Relaxed structures: MgRhSi2

One point defect at a time was put into MgRhSi2: Si vacancy; Rh-on-Si antisite; N interstitial. The perfect cell has 32 atoms. Its lattice was held, and the atoms relaxed.

A neutral Si vacancy in MgRhSi2 (Cmcm), 32-atom cell, relaxed in r2SCAN:
31
Lattice="-7.4631 0 0 3.7316 0 7.2383 -3.7316 8.941 0" pbc="T T T"
Si -7.464 3.233 0.264
Si -3.731 3.233 0.264
Si -5.597 7.629 0.333
Mg -3.753 0.573 1.691
Mg 0.021 0.573 1.691
Mg -1.866 5.171 1.697
Rh -5.597 2.518 1.793
Rh -1.866 2.569 1.777
Mg -5.597 5.036 1.928
Rh -7.356 6.985 1.872
Rh -3.839 6.985 1.872
Si -3.729 3.06 3.25
Si -0.002 3.06 3.25
Si -1.866 7.665 3.274
Si -5.597 7.732 3.402
Si -5.597 1.178 3.911
Si -1.866 1.24 3.89
Si -7.481 5.868 3.982
Si -3.714 5.868 3.982
Mg -5.597 3.838 5.283
Mg -1.866 3.888 5.279
Rh -3.741 1.912 5.386
Rh 0.009 1.912 5.386
Rh -5.597 6.334 5.428
Rh -1.866 6.409 5.429
Mg -7.336 8.306 5.767
Mg -3.858 8.306 5.767
Si 1.866 1.373 6.887
Si -1.866 1.514 6.858
Si -3.716 5.706 6.951
Si -0.015 5.706 6.951

A neutral Si vacancy in MgRhSi2 (Cmcm), 32-atom cell, relaxed in PBEsol:
31
Lattice="-7.5147 0 0 3.7574 0 7.1378 -3.7574 8.933 0" pbc="T T T"
Si -7.515 3.22 0.277
Si -3.757 3.22 0.277
Si -5.636 7.67 0.34
Mg -1.879 5.171 1.646
Mg -3.786 0.594 1.722
Mg 0.029 0.594 1.722
Rh -5.636 2.543 1.779
Rh -1.879 2.579 1.752
Mg -5.636 5.063 1.839
Rh -7.433 6.99 1.829
Rh -3.839 6.99 1.829
Si -3.751 3.16 3.217
Si -0.007 3.16 3.217
Si -1.879 7.656 3.23
Si -5.636 7.699 3.32
Si -1.879 1.25 3.841
Si -5.636 1.196 3.877
Si -7.536 5.775 3.906
Si -3.736 5.775 3.906
Rh -3.762 1.904 5.311
Rh 0.005 1.904 5.311
Mg -5.636 3.813 5.266
Mg -1.879 3.87 5.263
Rh -5.636 6.31 5.341
Rh -1.879 6.396 5.353
Mg -7.384 8.289 5.646
Mg -3.888 8.289 5.646
Si 1.879 1.312 6.794
Si -1.879 1.461 6.774
Si -3.74 5.703 6.831
Si -0.017 5.703 6.831

A neutral Rh-on-Si antisite in MgRhSi2 (Cmcm), 32-atom cell, relaxed in r2SCAN:
32
Lattice="-7.4631 0 0 3.7316 0 7.2383 -3.7316 8.941 0" pbc="T T T"
Si -7.457 3.16 0.29
Si -3.738 3.16 0.29
Si -5.597 7.652 0.258
Rh -9.329 8.025 0.412
Mg -3.694 0.578 1.75
Mg -0.037 0.578 1.75
Mg -1.866 5.154 1.705
Rh -5.597 2.502 1.786
Rh -1.866 2.569 1.783
Mg -5.597 4.992 1.803
Rh -7.3 6.965 1.905
Rh -3.894 6.965 1.905
Si -1.866 7.679 3.179
Si -3.731 3.141 3.277
Si -0.001 3.141 3.277
Si -5.597 7.693 3.439
Si -5.597 1.232 3.913
Si -1.866 1.291 3.915
Si -7.439 5.721 3.966
Si -3.756 5.721 3.966
Rh -3.745 1.932 5.395
Rh 0.014 1.932 5.395
Mg -5.597 3.85 5.398
Mg -1.866 3.853 5.432
Rh -1.866 6.378 5.378
Rh -5.597 6.355 5.48
Mg -7.417 8.326 5.549
Mg -3.777 8.326 5.549
Si -1.866 1.258 6.886
Si 1.866 1.316 6.886
Si -3.724 5.804 6.948
Si -0.007 5.804 6.948

A neutral Rh-on-Si antisite in MgRhSi2 (Cmcm), 32-atom cell, relaxed in PBEsol:
32
Lattice="-7.5147 0 0 3.7574 0 7.1378 -3.7574 8.933 0" pbc="T T T"
Si -7.509 3.183 0.294
Si -3.763 3.183 0.294
Si -5.636 7.659 0.276
Rh -9.393 8.004 0.419
Mg -3.724 0.588 1.725
Mg -0.033 0.588 1.725
Mg -1.879 5.157 1.695
Rh -5.636 2.512 1.757
Rh -1.879 2.574 1.757
Mg -5.636 5.007 1.783
Rh -7.369 6.963 1.879
Rh -3.903 6.963 1.879
Si -1.879 7.692 3.128
Si -3.757 3.16 3.223
Si -0.001 3.16 3.223
Si -5.636 7.681 3.375
Si -5.636 1.224 3.866
Si -1.879 1.275 3.866
Si -7.487 5.694 3.922
Si -3.786 5.694 3.922
Rh -3.769 1.925 5.32
Rh 0.012 1.925 5.32
Mg -5.636 3.836 5.329
Rh -1.879 6.371 5.305
Mg -1.879 3.842 5.35
Rh -5.636 6.344 5.414
Mg -7.473 8.309 5.453
Mg -3.799 8.309 5.453
Si -1.879 1.246 6.78
Si 1.879 1.293 6.782
Si -3.747 5.784 6.846
Si -0.01 5.784 6.846

A neutral N interstitial in MgRhSi2 (Cmcm), 32-atom cell, relaxed in r2SCAN:
{"group": "C2", "cell": {"a": 14.477, "b": 7.463, "c": 11.504, "beta": 128.99}, "sites": [["Mg", "4c", 0.0772, 0.5005, 0.9362], ["Mg", "4c", 0.0778, 0.9877, 0.9322], ["Mg", "4c", 0.138, 0.2539, 0.5598], ["Mg", "4c", 0.1489, 0.7423, 0.567], ["N", "2b", 0, 0.4424, 0.5], ["Rh", "4c", 0.0185, 0.7468, 0.2824], ["Rh", "4c", 0.0192, 0.2374, 0.2738], ["Rh", "4c", 0.2312, 0.9982, 0.2078], ["Rh", "4c", 0.236, 0.4973, 0.2174], ["Si", "4c", 0.0521, 0.9952, 0.6561], ["Si", "4c", 0.0606, 0.4921, 0.6804], ["Si", "4c", 0.1034, 0.2471, 0.1505], ["Si", "4c", 0.1121, 0.7465, 0.1685], ["Si", "4c", 0.1639, 0.4932, 0.3641], ["Si", "4c", 0.1655, 0.9943, 0.3639], ["Si", "4c", 0.1984, 0.2446, 0.8635], ["Si", "4c", 0.2008, 0.7484, 0.8625]]}

A neutral N interstitial in MgRhSi2 (Cmcm), 32-atom cell, relaxed in PBEsol:
{"group": "C2", "cell": {"a": 14.276, "b": 7.515, "c": 11.434, "beta": 128.63}, "sites": [["Mg", "4c", 0.08, 0.4996, 0.9348], ["Mg", "4c", 0.0826, 0.9896, 0.9296], ["Mg", "4c", 0.1438, 0.2543, 0.5622], ["Mg", "4c", 0.1542, 0.7419, 0.5692], ["N", "2b", 0, 0.433, 0.5], ["Rh", "4c", 0.0184, 0.7473, 0.2835], ["Rh", "4c", 0.0202, 0.2373, 0.2748], ["Rh", "4c", 0.2294, 0.9974, 0.2059], ["Rh", "4c", 0.2345, 0.499, 0.2161], ["Si", "4c", 0.0483, 0.9956, 0.6462], ["Si", "4c", 0.06, 0.4921, 0.6788], ["Si", "4c", 0.0986, 0.2471, 0.1417], ["Si", "4c", 0.102, 0.7473, 0.1523], ["Si", "4c", 0.1621, 0.4948, 0.3628], ["Si", "4c", 0.1637, 0.9928, 0.3622], ["Si", "4c", 0.1989, 0.2444, 0.8625], ["Si", "4c", 0.2019, 0.7495, 0.8616]]}
